La3YSc4O12 (Im-3m)

This crystal was modelled from LaAlO3 (Pm-3m) by replacing 25% of the La by Y in an ordered pattern, then replacing Al by Sc.

The geometry is from PBEsol (Quantum ESPRESSO, 40 Ry cutoff) under symmetry constraints. Single-point runs followed with SCAN (VASP). Values from the machine-learned potential PET-OMat-S follow a separate relaxation.

Computing times, on virtual CPUs of a shared server
Method | k-points | One run
PBEsol (Quantum ESPRESSO) | 6×6×6 | 2.8 min on 8 CPUs
SCAN (VASP) | 6×6×6 | not given
PET-OMat-S | n/a | under 1 s on 1 CPU
One run is the wall time to compute the 20-atom cell from scratch, at fixed geometry with those k-points, plus any analysis of its bands, orbitals and charges, which differs between methods.

A machine-learned potential finds that this structure, once disturbed, distorts and gains at least 211 meV per atom.

The crystal is cubic (Im-3m). Its primitive cell in extended XYZ format, in Å:
20
Lattice="4.0102 4.0102 4.0102 -4.0102 4.0102 -4.0102 -4.0102 4.0102 4.0102" pbc="T T T"
O 0.011 2.005 0.011
O -3.999 6.015 -0.011
O -0.011 6.015 4.022
O -0.011 6.015 -0.011
O -3.999 4.022 -2.005
O -0.011 8.009 6.015
O -4.022 8.032 2.005
O 0.011 3.999 2.005
O -2.005 4.022 4.022
O -2.005 4.022 -0.011
O 2.005 3.999 3.999
O -2.005 8.009 4.022
Sc 0 0 0
Sc -4.01 4.01 0
Sc 0 4.01 4.01
Sc 0 4.01 0
Y 2.005 2.005 2.005
La -2.005 6.015 2.005
La -2.005 2.005 2.005
La -2.005 2.005 -2.005

Property | Method and value
Band gap (eV) | PBEsol gives 2.63, SCAN gives 3.12
Formation energy (eV/atom) | PBEsol gives −3.372
Volume per atom (Å³) | PBEsol gives 12.90, PET-OMat-S gives 13.40
Harmonic-mean electron mass (m_e) | SCAN gives 0.631

In PBEsol the gap is direct; the valence edge is mainly O p; the conduction edge is mainly La d and Y d.

At 0 K, PET-OMat-S finds it unstable, with imaginary vibration at the zone centre (down to 275i cm⁻¹).